Relaxed structures: SiH4

In SiH4, every Si atom was replaced by C, Ge or Sn. Each began in the structure of SiH4, and the atoms and the lattice relaxed within its symmetry.

SiH4 (I-43m), relaxed in rev-vdW-DF2 (Quantum ESPRESSO) (doubtful: two programs disagree under rev-vdW-DF2):
{"group": "I-43m", "cell": {"a": 5.154}, "sites": [["H", "8c", 0.1673, 0.1673, 0.8327], ["Si", "2a", 0, 0, 0]]}

SiH4 (I-43m), relaxed in LDA (ABINIT):
{"group": "I-43m", "cell": {"a": 4.752}, "sites": [["H", "8c", 0.1816, 0.1816, 0.8184], ["Si", "2a", 0, 0, 0]]}

CH4 (I-43m), relaxed in rev-vdW-DF2 (Quantum ESPRESSO) (doubtful: two programs disagree under rev-vdW-DF2):
{"group": "I-43m", "cell": {"a": 4.607}, "sites": [["C", "2a", 0, 0, 0], ["H", "8c", 0.1381, 0.1381, 0.8619]]}

CH4 (I-43m), relaxed in r2SCAN+D3(BJ) (VASP) (doubtful: two programs disagree under rev-vdW-DF2):
{"group": "I-43m", "cell": {"a": 4.445}, "sites": [["C", "2a", 0, 0, 0], ["H", "8c", 0.1415, 0.1415, 0.8585]]}

CH4 (I-43m), relaxed in LDA (ABINIT):
{"group": "I-43m", "cell": {"a": 4.251}, "sites": [["C", "2a", 0, 0, 0], ["H", "8c", 0.1494, 0.1494, 0.8506]]}

GeH4 (I-43m), relaxed in LDA (ABINIT):
{"group": "I-43m", "cell": {"a": 4.916}, "sites": [["Ge", "2a", 0, 0, 0], ["H", "8c", 0.1799, 0.1799, 0.8201]]}

SnH4 (I-43m), relaxed in HSE06+D3 (VASP):
{"group": "I-43m", "cell": {"a": 5.614}, "sites": [["H", "8c", 0.1752, 0.1752, 0.8248], ["Sn", "2a", 0, 0, 0]]}

SnH4 (I-43m), relaxed in rev-vdW-DF2 (Quantum ESPRESSO):
{"group": "I-43m", "cell": {"a": 5.528}, "sites": [["H", "8c", 0.1797, 0.1797, 0.8203], ["Sn", "2a", 0, 0, 0]]}

SnH4 (I-43m), relaxed in r2SCAN+D3(BJ) (VASP):
{"group": "I-43m", "cell": {"a": 5.436}, "sites": [["H", "8c", 0.1812, 0.1812, 0.8188], ["Sn", "2a", 0, 0, 0]]}

SnH4 (I-43m), relaxed in LDA (ABINIT):
{"group": "I-43m", "cell": {"a": 5.187}, "sites": [["H", "8c", 0.1908, 0.1908, 0.8092], ["Sn", "2a", 0, 0, 0]]}
